Relaxed structures: HfTiGe2

Biaxial strain was applied to HfTiGe2 in the (001) plane. Positive strain is tensile. Indices refer to the conventional cell of the ordered crystal (Pmma). The atoms and the rest of the lattice relaxed, so that the only stress is the imposed one.

HfTiGe2 (Pmma), +1.2% biaxial strain in the (001) plane, relaxed in PBEsol (VASP):
{"group": "Pmma", "cell": {"a": 7.64, "b": 3.835, "c": 4.653}, "sites": [["Ge", "2a", 0, 0, 0], ["Ge", "2d", 0, 0.5, 0.5], ["Hf", "2f", 0.25, 0.5, 0.9833], ["Ti", "2e", 0.25, 0, 0.4832]]}

HfTiGe2 (Pmma), +2.4% biaxial strain in the (001) plane, relaxed in PBEsol (VASP):
{"group": "Pmma", "cell": {"a": 7.73, "b": 3.881, "c": 4.561}, "sites": [["Ge", "2a", 0, 0, 0], ["Ge", "2d", 0, 0.5, 0.5], ["Hf", "2f", 0.25, 0.5, 0.9931], ["Ti", "2e", 0.25, 0, 0.4928]]}

HfTiGe2 (Pmma), +3.6% biaxial strain in the (001) plane, relaxed in PBEsol (VASP):
{"group": "Pmma", "cell": {"a": 7.821, "b": 3.926, "c": 4.46}, "sites": [["Ge", "2a", 0, 0, 0], ["Ge", "2d", 0, 0.5, 0.5], ["Hf", "2f", 0.25, 0.5, 0.9993], ["Ti", "2e", 0.25, 0, 0.4993]]}

HfTiGe2 (Pmma), +3.6% biaxial strain in the (001) plane, other dimensions held, relaxed in PBEsol (VASP):
{"group": "Pmma", "cell": {"a": 7.821, "b": 3.926, "c": 4.726}, "sites": [["Ge", "2a", 0, 0, 0], ["Ge", "2d", 0, 0.5, 0.5], ["Hf", "2f", 0.25, 0.5, 0.9814], ["Ti", "2e", 0.25, 0, 0.4813]]}
